Computed properties of BaPtN (P42/mmc)

The starting structure is a calculated one from the Alexandria database (agm002291560).

How was it computed?
Structure relaxed by r2SCAN in our DFT code. Relaxed separately: PBEsol (our DFT code) and the machine-learned potential MACE-MPA-0.

Computing times, on virtual CPUs of a shared AMD EPYC server
Method | k-points | One run
r2SCAN (our DFT code) | 9×9×4 | 50 s on 1 CPU
r2SCAN (VASP) | 9×9×4 | not given
PBEsol (our DFT code) | 9×9×4 | 26 s on 1 CPU
r2SCAN+SOC (our DFT code) | 9×9×4 | 1.9 min on 2 CPUs
MS-B86bl (VASP) | 9×9×4 | not given
HSE06 (our DFT code) | 7×7×3 | 48 s on 2 CPUs
MACE-MPA-0 | n/a | under 1 s on 1 CPU
One run is the wall time to compute the 6-atom cell from scratch, at fixed geometry with those k-points, plus any analysis of its bands, orbitals and charges, which differs between methods.

The density of states is a broadened average over interpolated bands, and can be 20% or more from the value at the Fermi level itself.

Where are the atoms?
The crystal is tetragonal (P42/mmc). Its primitive cell in POSCAR format:
BaPtN
1.0
3.8581 0 0
0 3.8581 0
0 0 8.47
N Ba Pt
2 2 2
Direct
0 0.5 0
0.5 0 0.5
0 0 0.25
0 0 0.75
0.5 0.5 0
0.5 0.5 0.5

What is known of its stability?
At 0 K, PBEsol finds no imaginary vibration at the zone centre.

What does the calculation predict?
Property | r2SCAN | PBEsol | MACE-MPA-0
Formation energy (eV/atom) | −0.772 | −0.701 | −0.567
Volume per atom (Å³) | 21.01 | 20.38 | 21.20
Bulk modulus (GPa) | n/a | 104 | 75
Density of states at E_F (states/eV per atom) | 0.28 | 0.28 | n/a
Shear modulus (GPa) | n/a | 45 | 30
Debye temperature from elasticity (K) | n/a | 268 | 219
Highest phonon at Γ (cm⁻¹) | n/a | 790 | 686

It has no band gap in r2SCAN, and the states at the Fermi level are mainly N p and Pt d. It has none in HSE06 either.